Relaxed structures: MnTe

A uniaxial stress strained MnTe along [100]. Positive strain is tensile. The atoms and the rest of the lattice relaxed, so that the only stress is the imposed one.

MnTe (Cmc21), +0.8% uniaxial strain along [100], spin-polarized, relaxed in PBEsol (our DFT code):
{"group": "Cmc2_1", "cell": {"a": 4.415, "b": 7.347, "c": 7.163}, "sites": [["Mn", "4a", 0, 0.3327, 0.5066], ["Te", "4a", 0, 0.3281, 0.8784]]}

MnTe (Cmc21), +0.8% uniaxial strain along [100], spin-polarized, relaxed in optB88-vdW+U (VASP):
{"group": "Cmc2_1", "cell": {"a": 4.59, "b": 7.793, "c": 7.426}, "sites": [["Mn", "4a", 0, 0.3332, 0.505], ["Te", "4a", 0, 0.3306, 0.88]]}

MnTe (Cmc21), +0.8% uniaxial strain along [100], spin-polarized, relaxed in r2SCAN (VASP):
{"group": "Cmc2_1", "cell": {"a": 4.523, "b": 7.66, "c": 7.296}, "sites": [["Mn", "4a", 0, 0.3342, 0.9953], ["Te", "4a", 0, 0.3296, 0.6197]]}

MnTe (Cmc21), +0.8% uniaxial strain along [100], spin-polarized, relaxed in HSE06 (our DFT code):
{"group": "Cmc2_1", "cell": {"a": 4.576, "b": 7.752, "c": 7.337}, "sites": [["Mn", "4a", 0, 0.3325, 0.504], ["Te", "4a", 0, 0.3309, 0.881]]}

MnTe (Cmc21), +0.8% uniaxial strain along [100], spin-polarized, relaxed in PBE0-1/3 (our DFT code):
{"group": "Cmc2_1", "cell": {"a": 4.585, "b": 7.776, "c": 7.346}, "sites": [["Mn", "4a", 0, 0.3325, 0.5038], ["Te", "4a", 0, 0.3309, 0.8812]]}

MnTe (Cmc21), +1.6% uniaxial strain along [100], spin-polarized, relaxed in PBEsol (our DFT code):
{"group": "Cmc2_1", "cell": {"a": 4.45, "b": 7.317, "c": 7.146}, "sites": [["Mn", "4a", 0, 0.3324, 0.994], ["Te", "4a", 0, 0.3264, 0.621]]}

MnTe (Cmc21), +1.6% uniaxial strain along [100], spin-polarized, relaxed in optB88-vdW+U (VASP):
{"group": "Cmc2_1", "cell": {"a": 4.627, "b": 7.761, "c": 7.411}, "sites": [["Mn", "4a", 0, 0.3333, 0.9955], ["Te", "4a", 0, 0.3286, 0.6195]]}

MnTe (Cmc21), +1.6% uniaxial strain along [100], spin-polarized, relaxed in HSE06 (our DFT code):
{"group": "Cmc2_1", "cell": {"a": 4.612, "b": 7.722, "c": 7.321}, "sites": [["Mn", "4a", 0, 0.3325, 0.9965], ["Te", "4a", 0, 0.3291, 0.6185]]}

MnTe (Cmc21), +1.6% uniaxial strain along [100], spin-polarized, relaxed in PBE0-1/3 (our DFT code):
{"group": "Cmc2_1", "cell": {"a": 4.621, "b": 7.746, "c": 7.331}, "sites": [["Mn", "4a", 0, 0.3326, 0.9966], ["Te", "4a", 0, 0.3291, 0.6184]]}

MnTe (Cmc21), +2.4% uniaxial strain along [100], spin-polarized, relaxed in PBEsol (our DFT code):
{"group": "Cmc2_1", "cell": {"a": 4.485, "b": 7.288, "c": 7.129}, "sites": [["Mn", "4a", 0, 0.3321, 0.5055], ["Te", "4a", 0, 0.3247, 0.8795]]}

MnTe (Cmc21), +2.4% uniaxial strain along [100], spin-polarized, relaxed in optB88-vdW+U (VASP):
{"group": "Cmc2_1", "cell": {"a": 4.663, "b": 7.728, "c": 7.395}, "sites": [["Mn", "4a", 0, 0.3335, 0.5041], ["Te", "4a", 0, 0.3266, 0.8809]]}

MnTe (Cmc21), +2.4% uniaxial strain along [100], spin-polarized, relaxed in r2SCAN (VASP):
{"group": "Cmc2_1", "cell": {"a": 4.595, "b": 7.586, "c": 7.28}, "sites": [["Mn", "4a", 0, 0.3319, 0.9958], ["Te", "4a", 0, 0.3277, 0.6192]]}

MnTe (Cmc21), +2.4% uniaxial strain along [100], spin-polarized, relaxed in HSE06 (our DFT code):
{"group": "Cmc2_1", "cell": {"a": 4.648, "b": 7.692, "c": 7.306}, "sites": [["Mn", "4a", 0, 0.3325, 0.9969], ["Te", "4a", 0, 0.3273, 0.6181]]}

MnTe (Cmc21), +2.4% uniaxial strain along [100], spin-polarized, relaxed in PBE0-1/3 (our DFT code):
{"group": "Cmc2_1", "cell": {"a": 4.658, "b": 7.715, "c": 7.316}, "sites": [["Mn", "4a", 0, 0.3327, 0.9971], ["Te", "4a", 0, 0.3272, 0.6179]]}

MnTe (Cmc21), +2.4% uniaxial strain along [100], other dimensions held, spin-polarized, relaxed in PBEsol (our DFT code):
{"group": "Cmc2_1", "cell": {"a": 4.485, "b": 7.375, "c": 7.179}, "sites": [["Mn", "4a", 0, 0.3321, 0.9944], ["Te", "4a", 0, 0.3269, 0.6206]]}

MnTe (Cmc21), +2.4% uniaxial strain along [100], other dimensions held, spin-polarized, relaxed in optB88-vdW+U (VASP):
{"group": "Cmc2_1", "cell": {"a": 4.663, "b": 7.825, "c": 7.442}, "sites": [["Mn", "4a", 0, 0.3332, 0.9958], ["Te", "4a", 0, 0.3289, 0.6192]]}

MnTe (Cmc21), +2.4% uniaxial strain along [100], other dimensions held, spin-polarized, relaxed in r2SCAN (VASP):
{"group": "Cmc2_1", "cell": {"a": 4.595, "b": 7.692, "c": 7.315}, "sites": [["Mn", "4a", 0, 0.3342, 0.996], ["Te", "4a", 0, 0.328, 0.619]]}

MnTe (Cmc21), +2.4% uniaxial strain along [100], other dimensions held, spin-polarized, relaxed in HSE06 (our DFT code):
{"group": "Cmc2_1", "cell": {"a": 4.648, "b": 7.78, "c": 7.353}, "sites": [["Mn", "4a", 0, 0.3325, 0.9968], ["Te", "4a", 0, 0.3292, 0.6182]]}

MnTe (Cmc21), +2.4% uniaxial strain along [100], other dimensions held, spin-polarized, relaxed in PBE0-1/3 (our DFT code):
{"group": "Cmc2_1", "cell": {"a": 4.658, "b": 7.805, "c": 7.364}, "sites": [["Mn", "4a", 0, 0.3326, 0.9969], ["Te", "4a", 0, 0.3292, 0.6181]]}
